Relaxed structures: NbWMo2S8

Shear strain was applied to NbWMo2S8 between [100] and [001]. The strain is the decrease of the right angle between them, in hundredths of a radian. Indices refer to the conventional cell of the ordered crystal (Pmm2). Only the atoms relaxed in the strained cells.

NbWMo2S8 (Pmm2), +1.5% shear strain between [100] and [001], relaxed in r2SCAN+D3(BJ) (VASP):
{"group": "Pm", "cell": {"a": 3.213, "b": 12.176, "c": 5.57, "beta": 90.86}, "sites": [["Mo", "1a", 0, 0, 0.332], ["Mo", "1b", 0.5004, 0.5, 0.164], ["Nb", "1b", 0.9992, 0.5, 0.671], ["S", "2c", 0.0023, 0.3735, 0.329], ["S", "2c", 0.4988, 0.1265, 0.1656], ["S", "2c", 0.5009, 0.3707, 0.8377], ["S", "2c", 0.9983, 0.1263, 0.6671], ["W", "1a", 0.4998, 0, 0.8343]]}

NbWMo2S8 (Pmm2), +1.5% shear strain between [100] and [001], relaxed in rev-vdW-DF2 (VASP):
{"group": "Pm", "cell": {"a": 3.21, "b": 12.168, "c": 5.565, "beta": 90.86}, "sites": [["Mo", "1a", 0.9997, 0, 0.3321], ["Mo", "1b", 0.5008, 0.5, 0.1646], ["Nb", "1b", 0.9993, 0.5, 0.6698], ["S", "2c", 0.0028, 0.3718, 0.329], ["S", "2c", 0.4984, 0.1279, 0.166], ["S", "2c", 0.5012, 0.3694, 0.8379], ["S", "2c", 0.9979, 0.1278, 0.6668], ["W", "1a", 0.4996, 0, 0.8342]]}

NbWMo2S8 (Pmm2), +3% shear strain between [100] and [001], relaxed in r2SCAN+D3(BJ) (VASP):
{"group": "Pm", "cell": {"a": 3.213, "b": 12.176, "c": 5.571, "beta": 91.72}, "sites": [["Mo", "1a", 0.9981, 0, 0.3318], ["Mo", "1b", 0.5027, 0.5, 0.1641], ["Nb", "1b", 0, 0.5, 0.6711], ["S", "2c", 0.0067, 0.3735, 0.3292], ["S", "2c", 0.4957, 0.1265, 0.1654], ["S", "2c", 0.5036, 0.3707, 0.8379], ["S", "2c", 0.9947, 0.1263, 0.6669], ["W", "1a", 0.4978, 0, 0.8342]]}

NbWMo2S8 (Pmm2), +3% shear strain between [100] and [001], relaxed in rev-vdW-DF2 (VASP):
{"group": "Pm", "cell": {"a": 3.21, "b": 12.168, "c": 5.565, "beta": 91.72}, "sites": [["Mo", "1a", 0.9987, 0, 0.3321], ["Mo", "1b", 0.5024, 0.5, 0.1646], ["Nb", "1b", 0.9993, 0.5, 0.6698], ["S", "2c", 0.0064, 0.3718, 0.3291], ["S", "2c", 0.496, 0.1279, 0.1659], ["S", "2c", 0.5031, 0.3694, 0.8379], ["S", "2c", 0.9951, 0.1278, 0.6667], ["W", "1a", 0.4985, 0, 0.8342]]}

NbWMo2S8 (Pmm2), +4.5% shear strain between [100] and [001], relaxed in r2SCAN+D3(BJ) (VASP):
{"group": "Pm", "cell": {"a": 3.214, "b": 12.176, "c": 5.571, "beta": 92.58}, "sites": [["Mo", "1a", 0.997, 0, 0.3317], ["Mo", "1b", 0.5044, 0.5, 0.1641], ["Nb", "1b", 0.0002, 0.5, 0.6713], ["S", "2c", 0.0102, 0.3735, 0.3294], ["S", "2c", 0.4934, 0.1265, 0.1652], ["S", "2c", 0.5055, 0.3707, 0.8382], ["S", "2c", 0.9918, 0.1263, 0.6666], ["W", "1a", 0.4966, 0, 0.8341]]}

NbWMo2S8 (Pmm2), +4.5% shear strain between [100] and [001], relaxed in rev-vdW-DF2 (VASP):
{"group": "Pm", "cell": {"a": 3.21, "b": 12.168, "c": 5.566, "beta": 92.58}, "sites": [["Mo", "1a", 0.9977, 0, 0.3321], ["Mo", "1b", 0.5041, 0.5, 0.1646], ["Nb", "1b", 0.9993, 0.5, 0.67], ["S", "2c", 0.01, 0.3719, 0.3293], ["S", "2c", 0.4936, 0.1279, 0.1657], ["S", "2c", 0.505, 0.3694, 0.8381], ["S", "2c", 0.9922, 0.1278, 0.6665], ["W", "1a", 0.4973, 0, 0.8341]]}
